Crystal record: AgCu2AlIn3 (Amm2)

AgCu2AlIn3 was modelled from AgCu2Al4 (I4mm; itself made from Al by substitution) by replacing 75% of the Al by In in an ordered pattern.

Our DFT code relaxed the cell in r2SCAN, with our DFT code's soft PAW datasets, plane waves to 500 eV, Gaussian smearing of 0.1 eV. A copy was also relaxed with PBEsol (our DFT code) and the machine-learned potential PET-OMat-S.

Computing times, on virtual CPUs of a shared AMD EPYC server
Method | k-points | One run
r2SCAN (our DFT code) | 9×9×9 | 4.9 min on 2 CPUs
r2SCAN (VASP) | 9×9×9 | not given
PBEsol (our DFT code) | 9×9×9 | 3.1 min on 2 CPUs
PET-OMat-S | n/a | under 1 s on 1 CPU
One run is the wall time to compute the 14-atom cell from scratch, at fixed geometry with those k-points, plus any analysis of its bands, orbitals and charges, which differs between methods.

A machine-learned potential finds that this structure, once disturbed, distorts and gains at least 59 meV per atom. The density of states is a broadened average over interpolated bands, and can be 20% or more from the value at the Fermi level itself.

data_AgCu2AlIn3
_symmetry_space_group_name_H-M 'Amm2'
_symmetry_Int_Tables_number 38
_cell_length_a 4.23
_cell_length_b 4.233
_cell_length_c 29.039
_cell_angle_alpha 90
_cell_angle_beta 90
_cell_angle_gamma 90
loop_
_atom_site_label
_atom_site_fract_x
_atom_site_fract_y
_atom_site_fract_z
In1 0 0 0.9901
Al1 0.5 0 0.4793
In2 0.5 0 0.3631
Al2 0 0 0.8743
In3 0 0 0.2752
In4 0.5 0 0.7756
In5 0.5 0 0.0773
In6 0 0 0.5766
Cu1 0 0 0.4268
Cu2 0.5 0 0.927
Cu3 0.5 0 0.2125
Cu4 0 0 0.7131
Ag1 0 0 0.1547
Ag2 0.5 0 0.6544

At 0 K, PET-OMat-S finds it unstable, with imaginary vibration at the zone centre (down to 37i cm⁻¹). In r2SCAN it is unstable against its elements.

Property | r2SCAN | PBEsol | PET-OMat-S
Formation energy (eV/atom) | 0.105 | 0.091 | 0.094
Volume per atom (Å³) | 18.57 | 18.16 | 19.26
Density of states within 0.4 eV of E_F (states/eV per atom) | 0.35 | 0.37 | n/a

It has no band gap in r2SCAN.